Relaxed structures: Mo3Ge

In Mo3Ge, one Mo atom in 24 was replaced by Sr, Y or Rh. All runs used one cell of 32 atoms, in which the atoms and the lattice relaxed.

Sr substituting for Mo in Mo3Ge (Pm-3n), 1 in 24, relaxed in r2SCAN:
{"group": "I-4m2", "cell": {"a": 9.954, "c": 9.934}, "sites": [["Ge", "8i", 0, 0.2435, 0.8778], ["Ge", "8i", 0, 0.2509, 0.3737], ["Mo", "2a", 0, 0, 0], ["Mo", "2b", 0, 0, 0.5], ["Mo", "2c", 0, 0.5, 0.25], ["Mo", "4e", 0, 0, 0.2519], ["Mo", "4f", 0, 0.5, 0.0062], ["Mo", "16j", 0.1258, 0.2503, 0.1259], ["Mo", "16j", 0.1259, 0.244, 0.6215], ["Sr", "2d", 0, 0.5, 0.75]]}

Sr substituting for Mo in Mo3Ge (Pm-3n), 1 in 24, relaxed in PBEsol:
{"group": "I-4m2", "cell": {"a": 9.896, "c": 9.869}, "sites": [["Ge", "8i", 0, 0.2441, 0.8777], ["Ge", "8i", 0, 0.2512, 0.3739], ["Mo", "2a", 0, 0, 0], ["Mo", "2b", 0, 0, 0.5], ["Mo", "2c", 0, 0.5, 0.25], ["Mo", "4e", 0, 0, 0.2518], ["Mo", "4f", 0, 0.5, 0.0049], ["Mo", "16j", 0.1256, 0.2443, 0.6217], ["Mo", "16j", 0.1257, 0.2502, 0.1259], ["Sr", "2d", 0, 0.5, 0.75]]}

Sr substituting for Mo in Mo3Ge (Pm-3n), 1 in 24, relaxed in HSE06:
{"group": "I-4m2", "cell": {"a": 9.902, "c": 9.88}, "sites": [["Ge", "8i", 0, 0.2439, 0.8775], ["Ge", "8i", 0, 0.2508, 0.3737], ["Mo", "2a", 0, 0, 0], ["Mo", "2b", 0, 0, 0.5], ["Mo", "2c", 0, 0.5, 0.25], ["Mo", "4e", 0, 0, 0.2518], ["Mo", "4f", 0, 0.5, 0.0061], ["Mo", "16j", 0.1261, 0.2503, 0.1258], ["Mo", "16j", 0.1263, 0.2442, 0.6217], ["Sr", "2d", 0, 0.5, 0.75]]}

Sr substituting for Mo in Mo3Ge (Pm-3n), 1 in 24, relaxed in HISS:
{"group": "I-4m2", "cell": {"a": 9.869, "c": 9.843}, "sites": [["Ge", "8i", 0, 0.2438, 0.8774], ["Ge", "8i", 0, 0.2506, 0.3738], ["Mo", "2a", 0, 0, 0], ["Mo", "2b", 0, 0, 0.5], ["Mo", "2c", 0, 0.5, 0.25], ["Mo", "4e", 0, 0, 0.2518], ["Mo", "4f", 0, 0.5, 0.0064], ["Mo", "16j", 0.1261, 0.2504, 0.1257], ["Mo", "16j", 0.1264, 0.2442, 0.6218], ["Sr", "2d", 0, 0.5, 0.75]]}

Y substituting for Mo in Mo3Ge (Pm-3n), 1 in 24, relaxed in r2SCAN:
{"group": "I-4m2", "cell": {"a": 9.928, "c": 9.929}, "sites": [["Ge", "8i", 0, 0.2498, 0.3758], ["Ge", "8i", 0, 0.2542, 0.8728], ["Mo", "2b", 0, 0, 0.5], ["Mo", "2c", 0, 0.5, 0.25], ["Mo", "2d", 0, 0.5, 0.75], ["Mo", "4e", 0, 0, 0.2561], ["Mo", "4f", 0, 0.5, 0.0013], ["Mo", "16j", 0.1255, 0.2498, 0.6241], ["Mo", "16j", 0.1257, 0.2537, 0.1274], ["Y", "2a", 0, 0, 0]]}

Y substituting for Mo in Mo3Ge (Pm-3n), 1 in 24, relaxed in PBEsol:
{"group": "I-4m2", "cell": {"a": 9.872, "c": 9.869}, "sites": [["Ge", "8i", 0, 0.2461, 0.8771], ["Ge", "8i", 0, 0.2504, 0.3744], ["Mo", "2a", 0, 0, 0], ["Mo", "2b", 0, 0, 0.5], ["Mo", "2c", 0, 0.5, 0.25], ["Mo", "4e", 0, 0, 0.2512], ["Mo", "4f", 0, 0.5, 0.0053], ["Mo", "16j", 0.1254, 0.2502, 0.1258], ["Mo", "16j", 0.1255, 0.2464, 0.6228], ["Y", "2d", 0, 0.5, 0.75]]}

Y substituting for Mo in Mo3Ge (Pm-3n), 1 in 24, relaxed in HSE06:
{"group": "I-4m2", "cell": {"a": 9.878, "c": 9.879}, "sites": [["Ge", "8i", 0, 0.2499, 0.3758], ["Ge", "8i", 0, 0.2541, 0.8729], ["Mo", "2b", 0, 0, 0.5], ["Mo", "2c", 0, 0.5, 0.25], ["Mo", "2d", 0, 0.5, 0.75], ["Mo", "4e", 0, 0, 0.2564], ["Mo", "4f", 0, 0.5, 0.0014], ["Mo", "16j", 0.1257, 0.2497, 0.6242], ["Mo", "16j", 0.1259, 0.2536, 0.1273], ["Y", "2a", 0, 0, 0]]}

Y substituting for Mo in Mo3Ge (Pm-3n), 1 in 24, relaxed in HISS:
{"group": "I-4m2", "cell": {"a": 9.844, "c": 9.844}, "sites": [["Ge", "8i", 0, 0.2459, 0.877], ["Ge", "8i", 0, 0.2498, 0.3742], ["Mo", "2a", 0, 0, 0], ["Mo", "2b", 0, 0, 0.5], ["Mo", "2c", 0, 0.5, 0.25], ["Mo", "4e", 0, 0, 0.2514], ["Mo", "4f", 0, 0.5, 0.007], ["Mo", "16j", 0.1256, 0.2504, 0.1258], ["Mo", "16j", 0.126, 0.2464, 0.6227], ["Y", "2d", 0, 0.5, 0.75]]}

Rh substituting for Mo in Mo3Ge (Pm-3n), 1 in 24, relaxed in r2SCAN:
{"group": "I-4m2", "cell": {"a": 9.853, "c": 9.886}, "sites": [["Ge", "8i", 0, 0.2485, 0.8769], ["Ge", "8i", 0, 0.2506, 0.3762], ["Mo", "2b", 0, 0, 0.5], ["Mo", "2c", 0, 0.5, 0.25], ["Mo", "2d", 0, 0.5, 0.75], ["Mo", "4e", 0, 0, 0.2541], ["Mo", "4f", 0, 0.5, 0.5005], ["Mo", "16j", 0.1246, 0.25, 0.6259], ["Mo", "16j", 0.1253, 0.2507, 0.1262], ["Rh", "2a", 0, 0, 0]]}

Rh substituting for Mo in Mo3Ge (Pm-3n), 1 in 24, relaxed in PBEsol:
{"group": "I-4m2", "cell": {"a": 9.8, "c": 9.834}, "sites": [["Ge", "8i", 0, 0.2484, 0.8767], ["Ge", "8i", 0, 0.2505, 0.3761], ["Mo", "2b", 0, 0, 0.5], ["Mo", "2c", 0, 0.5, 0.25], ["Mo", "2d", 0, 0.5, 0.75], ["Mo", "4e", 0, 0, 0.2541], ["Mo", "4f", 0, 0.5, 0.5005], ["Mo", "16j", 0.1246, 0.2501, 0.6258], ["Mo", "16j", 0.1252, 0.2507, 0.1262], ["Rh", "2a", 0, 0, 0]]}

Rh substituting for Mo in Mo3Ge (Pm-3n), 1 in 24, relaxed in HSE06:
{"group": "I-4m2", "cell": {"a": 9.804, "c": 9.839}, "sites": [["Ge", "8i", 0, 0.2484, 0.8775], ["Ge", "8i", 0, 0.2506, 0.3761], ["Mo", "2b", 0, 0, 0.5], ["Mo", "2c", 0, 0.5, 0.25], ["Mo", "2d", 0, 0.5, 0.75], ["Mo", "4e", 0, 0, 0.2543], ["Mo", "4f", 0, 0.5, 0.5005], ["Mo", "16j", 0.1246, 0.2499, 0.6261], ["Mo", "16j", 0.1256, 0.2507, 0.1264], ["Rh", "2a", 0, 0, 0]]}

Rh substituting for Mo in Mo3Ge (Pm-3n), 1 in 24, relaxed in HISS:
{"group": "I-4m2", "cell": {"a": 9.769, "c": 9.8}, "sites": [["Ge", "8i", 0, 0.2488, 0.8775], ["Ge", "8i", 0, 0.2506, 0.376], ["Mo", "2b", 0, 0, 0.5], ["Mo", "2c", 0, 0.5, 0.25], ["Mo", "2d", 0, 0.5, 0.75], ["Mo", "4e", 0, 0, 0.2542], ["Mo", "4f", 0, 0.5, 0.5004], ["Mo", "16j", 0.1245, 0.2499, 0.6261], ["Mo", "16j", 0.1258, 0.2506, 0.1263], ["Rh", "2a", 0, 0, 0]]}
